Mg2LaZn2Sn2 (R-3m)

The starting structure is a calculated one from the Alexandria database (agm004549559).

Method
r2SCAN: meta-GGA DFT (our DFT code), gave the structure
PBEsol: plane-wave DFT (our DFT code), relaxed for itself
MACE-MPA-0: machine-learned potential, relaxed for itself

Computing times, on virtual CPUs of a shared AMD EPYC server
Method | k-points | One run
r2SCAN (our DFT code) | 9×9×9 | 70 s on 1 CPU
r2SCAN (VASP) | 9×9×9 | not given
PBEsol (our DFT code) | 9×9×9 | 46 s on 1 CPU
r2SCAN+SOC (our DFT code) | 9×9×9 | 69 s on 2 CPUs
HSE06 (our DFT code) | 9×9×9 | 40 s on 16 CPUs
MACE-MPA-0 | n/a | under 1 s on 1 CPU
One run is the wall time to compute the 7-atom cell from scratch, at fixed geometry with those k-points, plus any analysis of its bands, orbitals and charges, which differs between methods.

The density of states is a broadened average over interpolated bands, and can be 20% or more from the value at the Fermi level itself.

Structure
The crystal is trigonal (R-3m). Its primitive cell in JSON:
{"lattice_angstrom": [[2.3535, 4.0764, 0.0], [-2.3535, 4.0764, 0.0], [0.0, -2.7176, 8.343]], "species": ["Mg", "Mg", "Zn", "Zn", "Sn", "Sn", "La"], "fractional": [[0.1381, 0.1381, 0.4143], [0.8619, 0.8619, 0.5857], [0.447, 0.447, 0.341], [0.553, 0.553, 0.659], [0.2553, 0.2553, 0.7659], [0.7447, 0.7447, 0.2341], [0.0, 0.0, 0.0]]}

Properties
Property | Method and value
Formation energy (eV/atom) | r2SCAN gives −0.338, PBEsol gives −0.323, MACE-MPA-0 gives −0.314
Volume per atom (Å³) | r2SCAN gives 22.87, PBEsol gives 22.29, MACE-MPA-0 gives 23.03
Bulk modulus (GPa) | PBEsol gives 57, MACE-MPA-0 gives 51
Density of states at E_F (states/eV per atom) | r2SCAN gives 0.27, PBEsol gives 0.28
Highest phonon at Γ (cm⁻¹) | PBEsol gives 245, MACE-MPA-0 gives 233

It has no band gap in r2SCAN. It has none in HSE06 either.

Stability
At 0 K, PBEsol finds no imaginary vibration at the zone centre, though MACE-MPA-0 finds a vibration that is very soft or unstable.